Relaxed structures: Pt2Ni3Al5

In Pt2Ni3Al5, every Ni atom was replaced by Ti, Cu, Rh or Ir. Each began in the structure of Pt2Ni3Al5, and the atoms and the lattice relaxed within its symmetry.

Pt2Ni3Al5 (P4/mmm), relaxed in r2SCAN (VASP):
{"group": "P4/mmm", "cell": {"a": 2.95, "c": 14.711}, "sites": [["Al", "1d", 0.5, 0.5, 0.5], ["Al", "2h", 0.5, 0.5, 0.0934], ["Al", "2h", 0.5, 0.5, 0.3127], ["Ni", "1a", 0, 0, 0], ["Ni", "2g", 0, 0, 0.4051], ["Pt", "2g", 0, 0, 0.2035]]}

Pt2Ni3Al5 (P4/mmm), relaxed in PBEsol (VASP):
{"group": "P4/mmm", "cell": {"a": 2.948, "c": 14.706}, "sites": [["Al", "1d", 0.5, 0.5, 0.5], ["Al", "2h", 0.5, 0.5, 0.0935], ["Al", "2h", 0.5, 0.5, 0.3125], ["Ni", "1a", 0, 0, 0], ["Ni", "2g", 0, 0, 0.4049], ["Pt", "2g", 0, 0, 0.2034]]}

Pt2Ti3Al5 (P4/mmm), relaxed in PBEsol (VASP):
{"group": "P4/mmm", "cell": {"a": 2.867, "c": 18.5}, "sites": [["Al", "1d", 0.5, 0.5, 0.5], ["Al", "2h", 0.5, 0.5, 0.1049], ["Al", "2h", 0.5, 0.5, 0.2891], ["Pt", "2g", 0, 0, 0.1967], ["Ti", "1a", 0, 0, 0], ["Ti", "2g", 0, 0, 0.3929]]}

Pt2Cu3Al5 (P4/mmm), unstable to distortion according to a learned potential, relaxed in r2SCAN (VASP):
{"group": "P4/mmm", "cell": {"a": 3.092, "c": 14.216}, "sites": [["Al", "1d", 0.5, 0.5, 0.5], ["Al", "2h", 0.5, 0.5, 0.0977], ["Al", "2h", 0.5, 0.5, 0.3032], ["Cu", "1a", 0, 0, 0], ["Cu", "2g", 0, 0, 0.4038], ["Pt", "2g", 0, 0, 0.2028]]}

Pt2Cu3Al5 (P4/mmm), unstable to distortion according to a learned potential, relaxed in PBEsol (VASP):
{"group": "P4/mmm", "cell": {"a": 3.102, "c": 14.111}, "sites": [["Al", "1d", 0.5, 0.5, 0.5], ["Al", "2h", 0.5, 0.5, 0.0978], ["Al", "2h", 0.5, 0.5, 0.3033], ["Cu", "1a", 0, 0, 0], ["Cu", "2g", 0, 0, 0.4036], ["Pt", "2g", 0, 0, 0.2027]]}

Pt2Rh3Al5 (P4/mmm), relaxed in PBEsol (VASP):
{"group": "P4/mmm", "cell": {"a": 3.07, "c": 14.457}, "sites": [["Al", "1d", 0.5, 0.5, 0.5], ["Al", "2h", 0.5, 0.5, 0.0977], ["Al", "2h", 0.5, 0.5, 0.3027], ["Pt", "2g", 0, 0, 0.1998], ["Rh", "1a", 0, 0, 0], ["Rh", "2g", 0, 0, 0.3996]]}

Pt2Ir3Al5 (P4/mmm), relaxed in r2SCAN (VASP):
{"group": "P4/mmm", "cell": {"a": 2.901, "c": 16.477}, "sites": [["Al", "1d", 0.5, 0.5, 0.5], ["Al", "2h", 0.5, 0.5, 0.0968], ["Al", "2h", 0.5, 0.5, 0.3073], ["Ir", "1a", 0, 0, 0], ["Ir", "2g", 0, 0, 0.403], ["Pt", "2g", 0, 0, 0.2019]]}

Pt2Ir3Al5 (P4/mmm), relaxed in PBEsol (VASP):
{"group": "P4/mmm", "cell": {"a": 2.89, "c": 16.529}, "sites": [["Al", "1d", 0.5, 0.5, 0.5], ["Al", "2h", 0.5, 0.5, 0.0968], ["Al", "2h", 0.5, 0.5, 0.3071], ["Ir", "1a", 0, 0, 0], ["Ir", "2g", 0, 0, 0.4029], ["Pt", "2g", 0, 0, 0.2017]]}

Pt2Ir3Al5 (P4/mmm), held on the lattice of Pt2Ni3Al5, relaxed in r2SCAN (VASP):
{"group": "P4/mmm", "cell": {"a": 2.95, "c": 14.715}, "sites": [["Al", "1d", 0.5, 0.5, 0.5], ["Al", "2h", 0.5, 0.5, 0.0996], ["Al", "2h", 0.5, 0.5, 0.302], ["Ir", "1a", 0, 0, 0], ["Ir", "2g", 0, 0, 0.401], ["Pt", "2g", 0, 0, 0.2021]]}

Pt2Ir3Al5 (P4/mmm), held on the lattice of Pt2Ni3Al5, relaxed in PBEsol (VASP):
{"group": "P4/mmm", "cell": {"a": 2.948, "c": 14.705}, "sites": [["Al", "1d", 0.5, 0.5, 0.5], ["Al", "2h", 0.5, 0.5, 0.0997], ["Al", "2h", 0.5, 0.5, 0.302], ["Ir", "1a", 0, 0, 0], ["Ir", "2g", 0, 0, 0.401], ["Pt", "2g", 0, 0, 0.2021]]}
